Relaxed structures: ScGe2SbTe5

One point defect at a time was put into ScGe2SbTe5: Ge-on-Sb antisite; Te vacancy (next to 6 Ge); Ge-on-Te antisite (next to 6 Ge). The perfect cell has 36 atoms. Its lattice was held, and the atoms relaxed.

A neutral Ge-on-Sb antisite in ScGe2SbTe5 (P3m1), 36-atom cell, relaxed in rev-vdW-DF2 (VASP):
{"group": "P3m1", "cell": {"a": 8.429, "c": 17.063}, "sites": [["Ge", "1a", 0, 0, 0.6732], ["Ge", "1b", "1/3", "2/3", 0.1003], ["Ge", "1c", "2/3", "1/3", 0.8906], ["Ge", "3d", 0.1652, 0.3304, 0.8938], ["Ge", "3d", 0.3353, 0.1677, 0.1015], ["Sb", "3d", 0.0016, 0.5008, 0.6722], ["Sc", "1a", 0, 0, 0.3188], ["Sc", "3d", 0.0017, 0.5008, 0.3192], ["Te", "1a", 0, 0, 0.009], ["Te", "1b", "1/3", "2/3", 0.4101], ["Te", "1b", "1/3", "2/3", 0.8032], ["Te", "1c", "2/3", "1/3", 0.2171], ["Te", "1c", "2/3", "1/3", 0.573], ["Te", "3d", 0.161, 0.322, 0.5772], ["Te", "3d", 0.1665, 0.333, 0.2167], ["Te", "3d", 0.3302, 0.1651, 0.8024], ["Te", "3d", 0.3332, 0.1666, 0.4103], ["Te", "3d", 0.5002, 0.0004, 0.0084]]}

A neutral Te vacancy (next to 6 Ge) in ScGe2SbTe5 (P3m1), 36-atom cell, relaxed in rev-vdW-DF2 (VASP):
{"group": "P3m1", "cell": {"a": 8.429, "c": 17.063}, "sites": [["Ge", "1b", "1/3", "2/3", 0.1005], ["Ge", "1c", "2/3", "1/3", 0.8966], ["Ge", "3d", 0.1602, 0.3203, 0.9018], ["Ge", "3d", 0.3273, 0.1636, 0.097], ["Sb", "1a", 0, 0, 0.6773], ["Sb", "3d", 0.0031, 0.5016, 0.6793], ["Sc", "1a", 0, 0, 0.316], ["Sc", "3d", 0.0007, 0.5004, 0.3156], ["Te", "1b", "1/3", "2/3", 0.4065], ["Te", "1b", "1/3", "2/3", 0.8113], ["Te", "1c", "2/3", "1/3", 0.2026], ["Te", "1c", "2/3", "1/3", 0.58], ["Te", "3d", 0.1665, 0.3331, 0.578], ["Te", "3d", 0.1667, 0.3335, 0.2112], ["Te", "3d", 0.3326, 0.1663, 0.805], ["Te", "3d", 0.3348, 0.1674, 0.4056], ["Te", "3d", 0.5008, 0.0015, 0.0073]]}

A neutral Ge-on-Te antisite (next to 6 Ge) in ScGe2SbTe5 (P3m1), 36-atom cell, relaxed in rev-vdW-DF2 (VASP):
{"group": "P3m1", "cell": {"a": 8.429, "c": 17.063}, "sites": [["Ge", "1a", 0, 0, 0.0011], ["Ge", "1b", "1/3", "2/3", 0.1031], ["Ge", "1c", "2/3", "1/3", 0.8943], ["Ge", "3d", 0.1565, 0.313, 0.9055], ["Ge", "3d", 0.3056, 0.1528, 0.0902], ["Sb", "1a", 0, 0, 0.6726], ["Sb", "3d", 0.005, 0.5025, 0.6806], ["Sc", "1a", 0, 0, 0.3183], ["Sc", "3d", 0.5031, 0.0063, 0.3154], ["Te", "1b", "1/3", "2/3", 0.4048], ["Te", "1b", "1/3", "2/3", 0.8061], ["Te", "1c", "2/3", "1/3", 0.2135], ["Te", "1c", "2/3", "1/3", 0.5807], ["Te", "3d", 0.0002, 0.5001, 0.0075], ["Te", "3d", 0.1655, 0.3309, 0.2139], ["Te", "3d", 0.1688, 0.3376, 0.5755], ["Te", "3d", 0.3314, 0.1657, 0.8041], ["Te", "3d", 0.3332, 0.1666, 0.409]]}
